Relaxed structures: TiNbN2

The crystal structure of TiNbN2 was changed from Pmm2 to I41/amd, R-3m or P4/mmm. The composition was held, and the atoms and the lattice relaxed within each structure's symmetry.

TiNbN2 (Pmm2), relaxed in rev-vdW-DF2 (CP2K):
{"group": "Pmm2", "cell": {"a": 2.795, "b": 2.927, "c": 5.078}, "sites": [["N", "1a", 0, 0, 0.3277], ["N", "1b", 0, 0.5, 0.8404], ["Nb", "1c", 0.5, 0, 0.6623], ["Ti", "1d", 0.5, 0.5, 0.1696]]}

TiNbN2 (I41/amd), relaxed in rev-vdW-DF2 (CP2K):
{"group": "I4_1/amd", "origin": 2, "cell": {"a": 4.343, "c": 8.663}, "sites": [["N", "8e", 0, 0.25, 0.1193], ["Nb", "4b", 0, 0.25, 0.375], ["Ti", "4a", 0, 0.25, 0.875]]}

TiNbN2 (R-3m), unstable to distortion according to a learned potential, relaxed in r2SCAN (VASP):
{"group": "R-3m", "cell": {"a": 3.042, "c": 15.165}, "sites": [["N", "6c", 0, 0, 0.2445], ["Nb", "3a", 0, 0, 0], ["Ti", "3b", 0, 0, 0.5]]}

TiNbN2 (R-3m), unstable to distortion according to a learned potential, relaxed in PBEsol (VASP):
{"group": "R-3m", "cell": {"a": 3.024, "c": 15.002}, "sites": [["N", "6c", 0, 0, 0.2451], ["Nb", "3a", 0, 0, 0], ["Ti", "3b", 0, 0, 0.5]]}

TiNbN2 (R-3m), unstable to distortion according to a learned potential, relaxed in rev-vdW-DF2 (CP2K):
{"group": "R-3m", "cell": {"a": 3.049, "c": 15.171}, "sites": [["N", "6c", 0, 0, 0.2444], ["Nb", "3a", 0, 0, 0], ["Ti", "3b", 0, 0, 0.5]]}
